Relaxed structures: Mg15Y

In Mg15Y, one Mg atom in 45 (site 1 of 5) was replaced by Cu, Cd or Pb. All runs used one cell of 48 atoms, in which the atoms and the lattice relaxed.

Mg15Y (P-6m2), relaxed in SG4 (VASP):
{"group": "P-6m2", "cell": {"a": 6.469, "c": 10.279}, "sites": [["Mg", "1b", 0, 0, 0.5], ["Mg", "2h", "1/3", "2/3", 0.2426], ["Mg", "3j", 0.5054, 0.0109, 0], ["Mg", "3k", 0.0037, 0.5019, 0.5], ["Mg", "6n", 0.3333, 0.1666, 0.2543], ["Y", "1a", 0, 0, 0]]}

Cu substituting for Mg (site 1 of 5) in Mg15Y (P-6m2), 1 in 45, relaxed in r2SCAN (our DFT code):
{"group": "R32", "cell": {"a": 11.182, "c": 30.76}, "sites": [["Cu", "3a", 0, 0, 0], ["Mg", "6c", 0, 0, 0.3331], ["Mg", "9d", 0, 0.499, 0], ["Mg", "9e", 0, 0.5059, 0.5], ["Mg", "18f", 0.0001, 0.8409, 0.9212], ["Mg", "18f", 0.0003, 0.3362, 0.9136], ["Mg", "18f", 0.0007, 0.5069, 0.8328], ["Mg", "18f", 0.0031, 0.8333, 0.5854], ["Mg", "18f", 0.0032, 0.8324, 0.7481], ["Mg", "18f", 0.0086, 0.5008, 0.6667], ["Y", "3b", 0, 0, 0.5], ["Y", "6c", 0, 0, 0.1671]]}

Cu substituting for Mg (site 1 of 5) in Mg15Y (P-6m2), 1 in 45, relaxed in PBEsol (our DFT code):
{"group": "R32", "cell": {"a": 11.151, "c": 30.618}, "sites": [["Cu", "3a", 0, 0, 0], ["Mg", "6c", 0, 0, 0.333], ["Mg", "9d", 0, 0.4992, 0], ["Mg", "9e", 0, 0.5053, 0.5], ["Mg", "18f", 0.0001, 0.8413, 0.921], ["Mg", "18f", 0.0003, 0.3361, 0.9139], ["Mg", "18f", 0.0008, 0.5064, 0.8327], ["Mg", "18f", 0.0031, 0.8337, 0.5851], ["Mg", "18f", 0.0032, 0.8328, 0.7484], ["Mg", "18f", 0.0091, 0.5012, 0.6667], ["Y", "3b", 0, 0, 0.5], ["Y", "6c", 0, 0, 0.1671]]}

Cu substituting for Mg (site 1 of 5) in Mg15Y (P-6m2), 1 in 45, relaxed in SG4 (VASP):
{"group": "R32", "cell": {"a": 11.156, "c": 30.652}, "sites": [["Cu", "3a", 0, 0, 0], ["Mg", "6c", 0, 0, 0.333], ["Mg", "9d", 0, 0.4991, 0], ["Mg", "9e", 0, 0.5054, 0.5], ["Mg", "18f", 0.0001, 0.8411, 0.921], ["Mg", "18f", 0.0003, 0.3361, 0.9139], ["Mg", "18f", 0.0008, 0.5065, 0.8327], ["Mg", "18f", 0.003, 0.8337, 0.5852], ["Mg", "18f", 0.0031, 0.8326, 0.7483], ["Mg", "18f", 0.0089, 0.5011, 0.6667], ["Y", "3b", 0, 0, 0.5], ["Y", "6c", 0, 0, 0.1671]]}

Cu substituting for Mg (site 1 of 5) in Mg15Y (P-6m2), 1 in 45, relaxed in HSE06 (our DFT code):
{"group": "R32", "cell": {"a": 11.251, "c": 30.798}, "sites": [["Cu", "3b", 0, 0, 0.5], ["Mg", "6c", 0, 0, 0.1669], ["Mg", "9d", 0, 0.5063, 0], ["Mg", "9e", 0, 0.4991, 0.5], ["Mg", "18f", 0.0001, 0.8408, 0.4208], ["Mg", "18f", 0.0003, 0.3358, 0.4138], ["Mg", "18f", 0.0007, 0.5073, 0.3328], ["Mg", "18f", 0.0028, 0.8339, 0.0852], ["Mg", "18f", 0.0029, 0.833, 0.2483], ["Mg", "18f", 0.0075, 0.5004, 0.1667], ["Y", "3a", 0, 0, 0], ["Y", "6c", 0, 0, 0.3329]]}

Cd substituting for Mg (site 1 of 5) in Mg15Y (P-6m2), 1 in 45, relaxed in r2SCAN (our DFT code):
{"group": "R32", "cell": {"a": 11.215, "c": 30.908}, "sites": [["Cd", "3b", 0, 0, 0.5], ["Mg", "6c", 0, 0, 0.1668], ["Mg", "9d", 0, 0.5058, 0], ["Mg", "9e", 0, 0.4988, 0.5], ["Mg", "18f", 0, 0.8356, 0.5811], ["Mg", "18f", 0.0002, 0.3351, 0.4137], ["Mg", "18f", 0.0002, 0.5064, 0.3332], ["Mg", "18f", 0.0017, 0.8334, 0.0851], ["Mg", "18f", 0.0017, 0.8328, 0.2482], ["Mg", "18f", 0.0019, 0.4979, 0.1667], ["Y", "3a", 0, 0, 0], ["Y", "6c", 0, 0, 0.3327]]}

Cd substituting for Mg (site 1 of 5) in Mg15Y (P-6m2), 1 in 45, relaxed in PBEsol (our DFT code):
{"group": "R32", "cell": {"a": 11.185, "c": 30.761}, "sites": [["Cd", "3b", 0, 0, 0.5], ["Mg", "6c", 0, 0, 0.1668], ["Mg", "9d", 0, 0.5052, 0], ["Mg", "9e", 0, 0.4991, 0.5], ["Mg", "18f", 0, 0.8361, 0.5813], ["Mg", "18f", 0.0002, 0.3351, 0.414], ["Mg", "18f", 0.0003, 0.5058, 0.3332], ["Mg", "18f", 0.0017, 0.8338, 0.0848], ["Mg", "18f", 0.0017, 0.8333, 0.2485], ["Mg", "18f", 0.0022, 0.4982, 0.1667], ["Y", "3a", 0, 0, 0], ["Y", "6c", 0, 0, 0.3328]]}

Cd substituting for Mg (site 1 of 5) in Mg15Y (P-6m2), 1 in 45, relaxed in SG4 (VASP):
{"group": "R32", "cell": {"a": 11.19, "c": 30.797}, "sites": [["Cd", "3b", 0, 0, 0.5], ["Mg", "6c", 0, 0, 0.1668], ["Mg", "9d", 0, 0.5052, 0], ["Mg", "9e", 0, 0.499, 0.5], ["Mg", "18f", 0, 0.8359, 0.5813], ["Mg", "18f", 0.0002, 0.335, 0.414], ["Mg", "18f", 0.0003, 0.5059, 0.3332], ["Mg", "18f", 0.0017, 0.8337, 0.0849], ["Mg", "18f", 0.0017, 0.8331, 0.2484], ["Mg", "18f", 0.0022, 0.4981, 0.1667], ["Y", "3a", 0, 0, 0], ["Y", "6c", 0, 0, 0.3328]]}

Cd substituting for Mg (site 1 of 5) in Mg15Y (P-6m2), 1 in 45, relaxed in HSE06 (our DFT code):
{"group": "R32", "cell": {"a": 11.276, "c": 30.957}, "sites": [["Cd", "3b", 0, 0, 0.5], ["Mg", "6c", 0, 0, 0.1668], ["Mg", "9d", 0, 0.506, 0], ["Mg", "9e", 0, 0.4991, 0.5], ["Mg", "18f", 0, 0.8358, 0.5814], ["Mg", "18f", 0.0002, 0.3349, 0.4139], ["Mg", "18f", 0.0002, 0.5067, 0.3332], ["Mg", "18f", 0.0015, 0.4976, 0.1667], ["Mg", "18f", 0.0016, 0.8341, 0.0849], ["Mg", "18f", 0.0016, 0.8335, 0.2484], ["Y", "3a", 0, 0, 0], ["Y", "6c", 0, 0, 0.3328]]}

Pb substituting for Mg (site 1 of 5) in Mg15Y (P-6m2), 1 in 45, relaxed in r2SCAN (our DFT code):
{"group": "R32", "cell": {"a": 11.237, "c": 30.993}, "sites": [["Mg", "6c", 0, 0, 0.3331], ["Mg", "9d", 0, 0.5, 0], ["Mg", "9e", 0, 0.5052, 0.5], ["Mg", "18f", 0, 0.5062, 0.1665], ["Mg", "18f", 0.0004, 0.8331, 0.0824], ["Mg", "18f", 0.0005, 0.3352, 0.9135], ["Mg", "18f", 0.001, 0.8324, 0.7483], ["Mg", "18f", 0.0013, 0.8339, 0.5849], ["Mg", "18f", 0.003, 0.4978, 0.3333], ["Pb", "3a", 0, 0, 0], ["Y", "3b", 0, 0, 0.5], ["Y", "6c", 0, 0, 0.1679]]}

Pb substituting for Mg (site 1 of 5) in Mg15Y (P-6m2), 1 in 45, relaxed in PBEsol (our DFT code):
{"group": "R32", "cell": {"a": 11.202, "c": 30.892}, "sites": [["Mg", "6c", 0, 0, 0.3332], ["Mg", "9d", 0, 0.5002, 0], ["Mg", "9e", 0, 0.5046, 0.5], ["Mg", "18f", 0.0001, 0.5055, 0.1665], ["Mg", "18f", 0.0004, 0.8336, 0.0828], ["Mg", "18f", 0.0005, 0.335, 0.9139], ["Mg", "18f", 0.0009, 0.8329, 0.7487], ["Mg", "18f", 0.0013, 0.8342, 0.5846], ["Mg", "18f", 0.0027, 0.4979, 0.3333], ["Pb", "3a", 0, 0, 0], ["Y", "3b", 0, 0, 0.5], ["Y", "6c", 0, 0, 0.1679]]}

Pb substituting for Mg (site 1 of 5) in Mg15Y (P-6m2), 1 in 45, relaxed in SG4 (VASP):
{"group": "R32", "cell": {"a": 11.206, "c": 30.916}, "sites": [["Mg", "6c", 0, 0, 0.1668], ["Mg", "9d", 0, 0.5046, 0], ["Mg", "9e", 0, 0.5001, 0.5], ["Mg", "18f", 0.0001, 0.5056, 0.6665], ["Mg", "18f", 0.0004, 0.8334, 0.5827], ["Mg", "18f", 0.0004, 0.3348, 0.4139], ["Mg", "18f", 0.0009, 0.8328, 0.2486], ["Mg", "18f", 0.0012, 0.8341, 0.0846], ["Mg", "18f", 0.0026, 0.4978, 0.8333], ["Pb", "3b", 0, 0, 0.5], ["Y", "3a", 0, 0, 0], ["Y", "6c", 0, 0, 0.3321]]}

Pb substituting for Mg (site 1 of 5) in Mg15Y (P-6m2), 1 in 45, relaxed in HSE06 (our DFT code):
{"group": "R32", "cell": {"a": 11.292, "c": 31.049}, "sites": [["Mg", "6c", 0, 0, 0.333], ["Mg", "9d", 0, 0.5006, 0], ["Mg", "9e", 0, 0.5053, 0.5], ["Mg", "18f", 0.0001, 0.5065, 0.8335], ["Mg", "18f", 0.0005, 0.834, 0.0826], ["Mg", "18f", 0.0006, 0.3353, 0.9136], ["Mg", "18f", 0.0012, 0.8328, 0.7485], ["Mg", "18f", 0.0016, 0.8347, 0.5847], ["Mg", "18f", 0.0028, 0.4973, 0.3333], ["Pb", "3a", 0, 0, 0], ["Y", "3b", 0, 0, 0.5], ["Y", "6c", 0, 0, 0.1682]]}
